Computed properties of Sr3SnTe4 (Pmm2)

Sr3SnTe4 was derived from Ba3SnS4 (Pmm2) by replacing S by Te, then replacing Ba by Sr.

We optimised the atoms and lattice with plane-wave HSE06 in VASP, keeping the symmetry. We then ran mBJ (VASP) on the result. For comparison we relaxed it with r2SCAN (VASP) and the machine-learned potential PET-OMat-S.

Computing times, on virtual CPUs of a shared Intel Xeon server
Method | k-points | One run
HSE06 (VASP) | 4×2×4 | 5.8 min on 16 CPUs
r2SCAN (VASP) | 5×2×5 | 4.6 min on 1 CPU
mBJ (VASP) | 5×2×5 | 6.4 min on 1 CPU
HLE17 (VASP) | 5×2×5 | 6.7 min on 1 CPU
PET-OMat-S | n/a | under 1 s on 1 CPU
One run is the wall time to compute the 8-atom cell from scratch, at fixed geometry with those k-points, plus any analysis of its bands, orbitals and charges, which differs between methods. Semilocal runs correct the energies, forces and stresses of HSE06 (VASP) for a coarse k-mesh, and a single run's time leaves them out.

Spin-orbit coupling is left out of the properties listed below, though the crystal holds Te. The HSE06 k-mesh is coarse, which can put its gap about 0.05 eV off.

data_Sr3SnTe4
_symmetry_space_group_name_H-M 'Pmm2'
_symmetry_Int_Tables_number 25
_cell_length_a 4.665
_cell_length_b 13.296
_cell_length_c 4.723
_cell_angle_alpha 90
_cell_angle_beta 90
_cell_angle_gamma 90
loop_
_atom_site_label
_atom_site_fract_x
_atom_site_fract_y
_atom_site_fract_z
Te1 0.5 0 0.4775
Te2 0.5 0.5 0.4279
Te3 0 0.2546 0.974
Sn1 0 0.5 0.005
Sr1 0 0 0.9777
Sr2 0.5 0.252 0.4726

Sr has 6 Te at 3.30 to 3.39 Å; Sn has 6 Te at 3.07 to 3.59 Å.

At 0 K, PET-OMat-S finds no imaginary vibration in a supercell of 32 atoms.

Band gap (eV): HSE06 gives 1.29, r2SCAN gives 1.12, mBJ gives 1.15
Formation energy (eV/atom): HSE06 gives −1.514, r2SCAN gives −1.580, PET-OMat-S gives −1.375
Volume per atom (Å³): HSE06 gives 36.62, r2SCAN gives 36.92, PET-OMat-S gives 37.12
Bulk modulus (GPa): PET-OMat-S gives 31
Harmonic-mean electron mass (m_e): r2SCAN gives 0.456, mBJ gives 0.439
Harmonic-mean hole mass (m_e): r2SCAN gives 0.44, mBJ gives 0.37

In HSE06 the gap is direct; the valence edge is mainly Te p and Sn s; the conduction edge is mainly Sn p.